Crystal record: InFeCrO4 (R3m)

InFeCrO4 was derived from LuFeCrO4 (R3m; itself made from LuFe2O4 by substitution) by replacing Lu by In.

How was it computed?
PBE: plane-wave DFT (VASP), gave the structure
PET-OMat-S: machine-learned potential, relaxed for itself

Computing times, on virtual CPUs of a shared server
Method | k-points | One run
PBE (VASP) | 12×12×12 | 3.4 min on 12 CPUs
MS2 (VASP) | 12×12×12 | 7.8 min on 12 CPUs
PET-OMat-S | n/a | under 1 s on 1 CPU
One run is the wall time to compute the 7-atom cell from scratch, at fixed geometry with those k-points, plus any analysis of its bands, orbitals and charges, which differs between methods.

A machine-learned potential finds that this structure, once disturbed, distorts and gains at least 8 meV per atom. The density of states is a broadened average over interpolated bands, and can be 20% or more from the value at the Fermi level itself. PBE often misses the gap of magnetic compounds like this one. The spins were started parallel, and another order may lie lower.

Where are the atoms?
The crystal is trigonal, R3m (No. 160, hexagonal axes), with a = 3.383 Å, c = 25.926 Å. Its sites are O 3a (0, 0, 0.7066), 3a (0, 0, 0.2898), 3a (0, 0, 0.8753), 3a (0, 0, 0.1346); Cr 3a (0, 0, 0.2134); Fe 3a (0, 0, 0.7828); In 3a (0, 0, 0.9975).

What does the calculation predict?
Formation energy (eV/atom): PBE gives −1.444
Spin moment per atom (μB): PBE gives 1.07
Volume per atom (Å³): PBE gives 12.24, PET-OMat-S gives 12.56
Bulk modulus (GPa): PET-OMat-S gives 144
Density of states at E_F (states/eV per atom): PBE gives 0.65

It has no band gap in PBE, and the states at the Fermi level are mainly Fe d and Cr d. In Quantum ESPRESSO, PBE gives a density of states at E_F of 0.57 states/eV per atom. Local-orbital PBE in the program CP2K has no result, as it didn't converge within the allowed steps.

What is known of its stability?
At 0 K, PET-OMat-S finds it unstable, with imaginary vibration in a supercell of 28 atoms (down to 74i cm⁻¹).